Relaxed structures: Sc2IrCu

One point defect at a time was put into Sc2IrCu: Sc vacancy; Cu vacancy; Ir-on-Cu antisite. The perfect cell has 32 atoms. Its lattice was held, and the atoms relaxed.

A neutral Sc vacancy in Sc2IrCu (P4/mmm), 32-atom cell, relaxed in r2SCAN:
{"group": "Immm", "cell": {"a": 9.186, "b": 9.186, "c": 12.677}, "sites": [["Cu", "8m", 0.2413, 0.5, 0.3748], ["Cu", "8m", 0.2415, 0, 0.3718], ["Ir", "8l", 0, 0.2413, 0.1266], ["Ir", "8l", 0, 0.2524, 0.3757], ["Sc", "2a", 0, 0, 0], ["Sc", "2b", 0, 0.5, 0.5], ["Sc", "2c", 0, 0, 0.5], ["Sc", "4i", 0, 0, 0.2489], ["Sc", "4j", 0, 0.5, 0.2355], ["Sc", "8k", 0.25, 0.25, 0.25], ["Sc", "8n", 0.2442, 0.2575, 0]]}

A neutral Sc vacancy in Sc2IrCu (P4/mmm), 32-atom cell, relaxed in PBEsol:
{"group": "Immm", "cell": {"a": 9.127, "b": 9.127, "c": 12.549}, "sites": [["Cu", "8m", 0.242, 0.5, 0.375], ["Cu", "8m", 0.243, 0, 0.3729], ["Ir", "8l", 0, 0.2418, 0.1265], ["Ir", "8l", 0, 0.2526, 0.3756], ["Sc", "2a", 0, 0, 0], ["Sc", "2b", 0, 0.5, 0.5], ["Sc", "2c", 0, 0, 0.5], ["Sc", "4i", 0, 0, 0.2493], ["Sc", "4j", 0, 0.5, 0.2356], ["Sc", "8k", 0.25, 0.25, 0.25], ["Sc", "8n", 0.2445, 0.2568, 0]]}

A neutral Cu vacancy in Sc2IrCu (P4/mmm), 32-atom cell, relaxed in r2SCAN:
{"group": "I4/mmm", "cell": {"a": 9.186, "c": 12.677}, "sites": [["Cu", "2a", 0, 0, 0], ["Cu", "4c", 0, 0.5, 0], ["Cu", "4d", 0, 0.5, 0.25], ["Cu", "4e", 0, 0, 0.2452], ["Ir", "8f", 0.25, 0.25, 0.25], ["Ir", "8h", 0.2484, 0.2484, 0], ["Sc", "16n", 0, 0.2457, 0.3773], ["Sc", "16n", 0, 0.2522, 0.1264]]}

A neutral Cu vacancy in Sc2IrCu (P4/mmm), 32-atom cell, relaxed in PBEsol:
{"group": "I4/mmm", "cell": {"a": 9.127, "c": 12.549}, "sites": [["Cu", "2a", 0, 0, 0], ["Cu", "4c", 0, 0.5, 0], ["Cu", "4d", 0, 0.5, 0.25], ["Cu", "4e", 0, 0, 0.2445], ["Ir", "8f", 0.25, 0.25, 0.25], ["Ir", "8h", 0.2482, 0.2482, 0], ["Sc", "16n", 0, 0.2453, 0.3773], ["Sc", "16n", 0, 0.2523, 0.1263]]}

A neutral Ir-on-Cu antisite in Sc2IrCu (P4/mmm), 32-atom cell, relaxed in r2SCAN:
{"group": "I4/mmm", "cell": {"a": 9.186, "c": 12.677}, "sites": [["Cu", "2a", 0, 0, 0], ["Cu", "4c", 0, 0.5, 0], ["Cu", "4d", 0, 0.5, 0.25], ["Cu", "4e", 0, 0, 0.2493], ["Ir", "2b", 0, 0, 0.5], ["Ir", "8f", 0.25, 0.25, 0.25], ["Ir", "8h", 0.2495, 0.2495, 0], ["Sc", "16n", 0, 0.2487, 0.3752], ["Sc", "16n", 0, 0.2499, 0.1246]]}

A neutral Ir-on-Cu antisite in Sc2IrCu (P4/mmm), 32-atom cell, relaxed in PBEsol:
{"group": "I4/mmm", "cell": {"a": 9.127, "c": 12.549}, "sites": [["Cu", "2a", 0, 0, 0], ["Cu", "4c", 0, 0.5, 0], ["Cu", "4d", 0, 0.5, 0.25], ["Cu", "4e", 0, 0, 0.2494], ["Ir", "2b", 0, 0, 0.5], ["Ir", "8f", 0.25, 0.25, 0.25], ["Ir", "8h", 0.2498, 0.2498, 0], ["Sc", "16n", 0, 0.2488, 0.3751], ["Sc", "16n", 0, 0.2498, 0.1246]]}
